Triclinic RbNbI2Cl4 from first principles

RbNbI2Cl4 was built from RbNbCl6 (R-3) by replacing 33.3% of the Cl by I in an ordered pattern.

We optimised the atoms and lattice with plane-wave PBEsol in VASP, keeping the symmetry. We then ran the hybrid HSE06 (VASP) on the result. For comparison we relaxed it with the machine-learned potential PET-OMAD-S.

Computing times, on virtual CPUs of a shared AMD EPYC server
Method | k-points | One run
PBEsol (VASP) | 4×4×4 | not given
r2SCAN (GPAW) | 4×4×4 | 8.7 min on 8 CPUs
TASK (GPAW) | 4×4×4 | 2.8 min on 4 CPUs
HSE06 (VASP) | 3×3×3 | not given
PET-OMAD-S | n/a | under 1 s on 1 CPU
One run is the wall time to compute the 8-atom cell from scratch, at fixed geometry with those k-points, plus any analysis of its bands, orbitals and charges, which differs between methods. Semilocal runs correct the energies, forces and stresses of HSE06 (VASP) for a coarse k-mesh, and a single run's time leaves them out.

The cell's proportions changed by 52% as it relaxed. Spin-orbit coupling is left out of the properties listed below, though the crystal holds I. The formation energy's elemental references include the I2 molecule. The HSE06 k-mesh is coarse, which can put its gap about 0.05 eV off.

The crystal is triclinic (P-1). Its primitive cell in extended XYZ format, in Å:
8
Lattice="5.4124 3.9403 2.6997 -5.0793 2.2483 3.7241 -1.2789 -5.5904 2.632" pbc="T T T"
Cl -1.779 1.771 3.248
Cl 0.833 -1.173 5.808
Cl 1.354 0.739 3.112
Cl -2.3 -0.14 5.944
I -1.256 -1.803 2.924
I 0.31 2.401 6.132
Rb 0 0 0
Nb -0.473 0.299 4.528

At 0 K, PBEsol finds no imaginary vibration at the zone centre, though PET-OMAD-S finds a vibration that is very soft or unstable.

Property | PBEsol | HSE06 | PET-OMAD-S
Band gap (eV) | 1.15 | 1.94 | n/a
Formation energy (eV/atom) | −1.313 | n/a | −1.290
Volume per atom (Å³) | 32.88 | n/a | 33.23
Bulk modulus (GPa) | 8 | n/a | 7
Shear modulus (GPa) | 4 | n/a | 3
Debye temperature from elasticity (K) | 104 | n/a | 100

In PBEsol the gap is nearly direct; the valence edge is mainly I p; the conduction edge is mainly Nb d.